Relaxed structures: Ga2PSb

In Ga2PSb, every Ga atom was replaced by Al or In. Each began in the structure of Ga2PSb, and the atoms and the lattice relaxed within its symmetry.

Ga2PSb (Cm), relaxed in SCAN+rVV10 (VASP):
{"group": "Cm", "cell": {"a": 13.475, "b": 4.076, "c": 7.08, "beta": 100.06}, "sites": [["Ga", "2a", 0.0125, 0.5, 0.5273], ["Ga", "2a", 0.2419, 0, 0.7658], ["Ga", "2a", 0.2586, 0.5, 0.2256], ["Ga", "2a", 0.4879, 0.5, 0.9796], ["P", "2a", 0.0635, 0, 0.6996], ["P", "2a", 0.3086, 0.5, 0.9245], ["Sb", "2a", 0.0615, 0.5, 0.1839], ["Sb", "2a", 0.3157, 0, 0.4437]]}

Ga2PSb (Cm), relaxed in HISS (our DFT code):
{"group": "Cm", "cell": {"a": 13.46, "b": 4.067, "c": 7.069, "beta": 99.99}, "sites": [["Ga", "2a", 0.0119, 0.5, 0.526], ["Ga", "2a", 0.2429, 0, 0.7676], ["Ga", "2a", 0.2575, 0.5, 0.2275], ["Ga", "2a", 0.4882, 0.5, 0.9774], ["P", "2a", 0.0642, 0, 0.698], ["P", "2a", 0.3089, 0.5, 0.9268], ["Sb", "2a", 0.0608, 0.5, 0.1823], ["Sb", "2a", 0.3154, 0, 0.4445]]}

Ga2PSb (Cm), relaxed in LDA (SIESTA):
{"group": "Cm", "cell": {"a": 13.421, "b": 4.062, "c": 7.045, "beta": 100.03}, "sites": [["Ga", "2a", 0.0121, 0.5, 0.5259], ["Ga", "2a", 0.2427, 0, 0.7686], ["Ga", "2a", 0.2578, 0.5, 0.2276], ["Ga", "2a", 0.488, 0.5, 0.9768], ["P", "2a", 0.0641, 0, 0.6976], ["P", "2a", 0.3089, 0.5, 0.9263], ["Sb", "2a", 0.0609, 0.5, 0.1819], ["Sb", "2a", 0.3154, 0, 0.4455]]}

Al2PSb (Cm), relaxed in r2SCAN+D3(BJ) (our DFT code):
{"group": "Cm", "cell": {"a": 13.548, "b": 4.095, "c": 7.111, "beta": 100.07}, "sites": [["Al", "2a", 0.0126, 0.5, 0.5277], ["Al", "2a", 0.2428, 0, 0.7689], ["Al", "2a", 0.2577, 0.5, 0.2265], ["Al", "2a", 0.4877, 0.5, 0.9754], ["P", "2a", 0.0646, 0, 0.6977], ["P", "2a", 0.3084, 0.5, 0.9247], ["Sb", "2a", 0.0605, 0.5, 0.1827], ["Sb", "2a", 0.3158, 0, 0.4465]]}

Al2PSb (Cm), relaxed in SCAN+rVV10 (VASP):
{"group": "Cm", "cell": {"a": 13.567, "b": 4.1, "c": 7.122, "beta": 100.07}, "sites": [["Al", "2a", 0.0131, 0.5, 0.5285], ["Al", "2a", 0.2422, 0, 0.7684], ["Al", "2a", 0.2584, 0.5, 0.2257], ["Al", "2a", 0.4871, 0.5, 0.9757], ["P", "2a", 0.0641, 0, 0.6986], ["P", "2a", 0.308, 0.5, 0.9238], ["Sb", "2a", 0.0609, 0.5, 0.1831], ["Sb", "2a", 0.3161, 0, 0.4462]]}

Al2PSb (Cm), relaxed in HISS (our DFT code):
{"group": "Cm", "cell": {"a": 13.549, "b": 4.093, "c": 7.113, "beta": 100.03}, "sites": [["Al", "2a", 0.0124, 0.5, 0.527], ["Al", "2a", 0.2428, 0, 0.7687], ["Al", "2a", 0.2576, 0.5, 0.227], ["Al", "2a", 0.4879, 0.5, 0.9757], ["P", "2a", 0.0645, 0, 0.6975], ["P", "2a", 0.3085, 0.5, 0.9255], ["Sb", "2a", 0.0605, 0.5, 0.1824], ["Sb", "2a", 0.3157, 0, 0.4462]]}

Al2PSb (Cm), relaxed in LDA (SIESTA):
{"group": "Cm", "cell": {"a": 13.508, "b": 4.086, "c": 7.084, "beta": 100.08}, "sites": [["Al", "2a", 0.0126, 0.5, 0.5274], ["Al", "2a", 0.2427, 0, 0.769], ["Al", "2a", 0.2578, 0.5, 0.2268], ["Al", "2a", 0.4877, 0.5, 0.9757], ["P", "2a", 0.0644, 0, 0.6975], ["P", "2a", 0.3085, 0.5, 0.9244], ["Sb", "2a", 0.0606, 0.5, 0.1824], ["Sb", "2a", 0.3157, 0, 0.4467]]}

In2PSb (Cm), relaxed in r2SCAN+D3(BJ) (our DFT code):
{"group": "Cm", "cell": {"a": 14.498, "b": 4.38, "c": 7.6, "beta": 100.1}, "sites": [["In", "2a", 0.0115, 0.5, 0.5238], ["In", "2a", 0.243, 0, 0.7667], ["In", "2a", 0.2575, 0.5, 0.2294], ["In", "2a", 0.4886, 0.5, 0.9788], ["P", "2a", 0.0638, 0, 0.6965], ["P", "2a", 0.3086, 0.5, 0.9257], ["Sb", "2a", 0.0613, 0.5, 0.1829], ["Sb", "2a", 0.3157, 0, 0.4462]]}

In2PSb (Cm), relaxed in SCAN+rVV10 (VASP):
{"group": "Cm", "cell": {"a": 14.481, "b": 4.369, "c": 7.587, "beta": 100.02}, "sites": [["In", "2a", 0.0113, 0.5, 0.5218], ["In", "2a", 0.2431, 0, 0.7677], ["In", "2a", 0.2567, 0.5, 0.2305], ["In", "2a", 0.4888, 0.5, 0.9787], ["P", "2a", 0.0642, 0, 0.6957], ["P", "2a", 0.3089, 0.5, 0.9271], ["Sb", "2a", 0.0614, 0.5, 0.1819], ["Sb", "2a", 0.3157, 0, 0.4465]]}

In2PSb (Cm), relaxed in HISS (our DFT code):
{"group": "Cm", "cell": {"a": 14.456, "b": 4.364, "c": 7.58, "beta": 100.04}, "sites": [["In", "2a", 0.0113, 0.5, 0.5236], ["In", "2a", 0.2433, 0, 0.7664], ["In", "2a", 0.2571, 0.5, 0.2298], ["In", "2a", 0.4888, 0.5, 0.9789], ["P", "2a", 0.0639, 0, 0.6964], ["P", "2a", 0.3087, 0.5, 0.9265], ["Sb", "2a", 0.0612, 0.5, 0.1828], ["Sb", "2a", 0.3157, 0, 0.4456]]}

In2PSb (Cm), relaxed in LDA (SIESTA):
{"group": "Cm", "cell": {"a": 14.402, "b": 4.35, "c": 7.549, "beta": 100.09}, "sites": [["In", "2a", 0.0112, 0.5, 0.5228], ["In", "2a", 0.243, 0, 0.7669], ["In", "2a", 0.2574, 0.5, 0.2301], ["In", "2a", 0.4889, 0.5, 0.9788], ["P", "2a", 0.0636, 0, 0.6958], ["P", "2a", 0.3088, 0.5, 0.9263], ["Sb", "2a", 0.0615, 0.5, 0.1826], ["Sb", "2a", 0.3155, 0, 0.4466]]}

Al2PSb (Cm), held on the lattice of Ga2PSb, relaxed in r2SCAN (our DFT code):
{"group": "Cm", "cell": {"a": 13.527, "b": 4.092, "c": 7.103, "beta": 100.02}, "sites": [["Al", "2a", 0.0127, 0.5, 0.5278], ["Al", "2a", 0.2428, 0, 0.7689], ["Al", "2a", 0.2577, 0.5, 0.2265], ["Al", "2a", 0.4877, 0.5, 0.9754], ["P", "2a", 0.0645, 0, 0.6976], ["P", "2a", 0.3084, 0.5, 0.9246], ["Sb", "2a", 0.0605, 0.5, 0.1827], ["Sb", "2a", 0.3158, 0, 0.4464]]}

Al2PSb (Cm), held on the lattice of Ga2PSb, relaxed in PBEsol (our DFT code):
{"group": "Cm", "cell": {"a": 13.48, "b": 4.079, "c": 7.079, "beta": 100.03}, "sites": [["Al", "2a", 0.0129, 0.5, 0.5281], ["Al", "2a", 0.2425, 0, 0.7695], ["Al", "2a", 0.2582, 0.5, 0.2262], ["Al", "2a", 0.4874, 0.5, 0.9752], ["P", "2a", 0.0644, 0, 0.6976], ["P", "2a", 0.3083, 0.5, 0.9236], ["Sb", "2a", 0.0606, 0.5, 0.1827], ["Sb", "2a", 0.3157, 0, 0.4471]]}

Al2PSb (Cm), held on the lattice of Ga2PSb, relaxed in r2SCAN+D3(BJ) (our DFT code):
{"group": "Cm", "cell": {"a": 13.463, "b": 4.072, "c": 7.069, "beta": 100.03}, "sites": [["Al", "2a", 0.0128, 0.5, 0.528], ["Al", "2a", 0.2427, 0, 0.7691], ["Al", "2a", 0.2578, 0.5, 0.2264], ["Al", "2a", 0.4876, 0.5, 0.9753], ["P", "2a", 0.0645, 0, 0.6976], ["P", "2a", 0.3084, 0.5, 0.9242], ["Sb", "2a", 0.0605, 0.5, 0.1828], ["Sb", "2a", 0.3158, 0, 0.4467]]}

Al2PSb (Cm), held on the lattice of Ga2PSb, relaxed in SCAN+rVV10 (VASP):
{"group": "Cm", "cell": {"a": 13.468, "b": 4.078, "c": 7.078, "beta": 100.0}, "sites": [["Al", "2a", 0.0133, 0.5, 0.529], ["Al", "2a", 0.2422, 0, 0.7686], ["Al", "2a", 0.2585, 0.5, 0.2255], ["Al", "2a", 0.487, 0.5, 0.9757], ["P", "2a", 0.0641, 0, 0.6985], ["P", "2a", 0.3079, 0.5, 0.9231], ["Sb", "2a", 0.0608, 0.5, 0.1833], ["Sb", "2a", 0.3161, 0, 0.4463]]}

Al2PSb (Cm), held on the lattice of Ga2PSb, relaxed in HISS (our DFT code):
{"group": "Cm", "cell": {"a": 13.46, "b": 4.068, "c": 7.068, "beta": 100.0}, "sites": [["Al", "2a", 0.0126, 0.5, 0.5273], ["Al", "2a", 0.2428, 0, 0.7688], ["Al", "2a", 0.2577, 0.5, 0.2269], ["Al", "2a", 0.4877, 0.5, 0.9755], ["P", "2a", 0.0645, 0, 0.6974], ["P", "2a", 0.3084, 0.5, 0.925], ["Sb", "2a", 0.0605, 0.5, 0.1825], ["Sb", "2a", 0.3158, 0, 0.4464]]}

Al2PSb (Cm), held on the lattice of Ga2PSb, relaxed in HSE06 (our DFT code):
{"group": "Cm", "cell": {"a": 13.55, "b": 4.097, "c": 7.117, "beta": 100.0}, "sites": [["Al", "2a", 0.0125, 0.5, 0.5274], ["Al", "2a", 0.2427, 0, 0.769], ["Al", "2a", 0.2578, 0.5, 0.2268], ["Al", "2a", 0.4878, 0.5, 0.9755], ["P", "2a", 0.0645, 0, 0.6975], ["P", "2a", 0.3085, 0.5, 0.9249], ["Sb", "2a", 0.0605, 0.5, 0.1825], ["Sb", "2a", 0.3157, 0, 0.4465]]}

Al2PSb (Cm), held on the lattice of Ga2PSb, relaxed in LDA (SIESTA):
{"group": "Cm", "cell": {"a": 13.421, "b": 4.062, "c": 7.045, "beta": 100.03}, "sites": [["Al", "2a", 0.0128, 0.5, 0.5277], ["Al", "2a", 0.2426, 0, 0.7692], ["Al", "2a", 0.258, 0.5, 0.2267], ["Al", "2a", 0.4876, 0.5, 0.9756], ["P", "2a", 0.0643, 0, 0.6975], ["P", "2a", 0.3084, 0.5, 0.9239], ["Sb", "2a", 0.0606, 0.5, 0.1826], ["Sb", "2a", 0.3157, 0, 0.4469]]}
